Relaxed structures: LaAgSeTe

In LaAgSeTe, every La atom was replaced by Y, Nd or Bi. Each began in the structure of LaAgSeTe, and the atoms and the lattice relaxed within its symmetry.

LaAgSeTe (R-3m), relaxed in PBEsol (VASP):
{"group": "R-3m", "cell": {"a": 4.739, "c": 34.794}, "sites": [["Ag", "6c", 0, 0, 0.1971], ["La", "6c", 0, 0, 0.3905], ["Se", "6c", 0, 0, 0.3031], ["Te", "6c", 0, 0, 0.1143]]}

YAgSeTe (R-3m), held on the lattice of LaAgSeTe, relaxed in PBEsol (VASP):
{"group": "R-3m", "cell": {"a": 4.739, "c": 34.798}, "sites": [["Ag", "6c", 0, 0, 0.1911], ["Se", "6c", 0, 0, 0.3026], ["Te", "6c", 0, 0, 0.1099], ["Y", "6c", 0, 0, 0.3866]]}
